Relaxed structures: Pd6Au3In2Bi

In Pd6Au3In2Bi, one Au atom in 6 (next to 4 Bi and 8 Pd) was replaced by Mg or Cd. All runs used one cell of 24 atoms, in which the atoms and the lattice relaxed.

Pd6Au3In2Bi (Fmmm), relaxed in PBEsol (VASP):
{"group": "Fmmm", "cell": {"a": 5.955, "b": 5.958, "c": 22.738}, "sites": [["Au", "4b", 0, 0, 0.5], ["Au", "8i", 0, 0, 0.1693], ["Bi", "4a", 0, 0, 0], ["In", "8i", 0, 0, 0.3317], ["Pd", "8f", 0.25, 0.25, 0.25], ["Pd", "16j", 0.25, 0.25, 0.0876]]}

Mg substituting for Au (next to 4 Bi and 8 Pd) in Pd6Au3In2Bi (Fmmm), 1 in 6, relaxed in PBEsol (VASP):
{"group": "Cmmm", "cell": {"a": 5.999, "b": 22.394, "c": 6.001}, "sites": [["Au", "2d", 0, 0, 0.5], ["Au", "4i", 0, 0.1686, 0], ["Au", "4j", 0, 0.3314, 0.5], ["Bi", "2a", 0, 0, 0], ["Bi", "2c", 0, 0.5, 0.5], ["In", "4i", 0, 0.3317, 0], ["In", "4j", 0, 0.1686, 0.5], ["Mg", "2b", 0, 0.5, 0], ["Pd", "8m", 0.25, 0.25, 0.2497], ["Pd", "16r", 0.2474, 0.4135, 0.2474]]}

Cd substituting for Au (next to 4 Bi and 8 Pd) in Pd6Au3In2Bi (Fmmm), 1 in 6, relaxed in PBEsol (VASP):
{"group": "Cmmm", "cell": {"a": 6.064, "b": 22.122, "c": 6.059}, "sites": [["Au", "2d", 0, 0, 0.5], ["Au", "4i", 0, 0.1692, 0], ["Au", "4j", 0, 0.3306, 0.5], ["Bi", "2a", 0, 0, 0], ["Bi", "2c", 0, 0.5, 0.5], ["Cd", "2b", 0, 0.5, 0], ["In", "4i", 0, 0.3315, 0], ["In", "4j", 0, 0.1689, 0.5], ["Pd", "8m", 0.25, 0.25, 0.2493], ["Pd", "16r", 0.2495, 0.412, 0.2498]]}
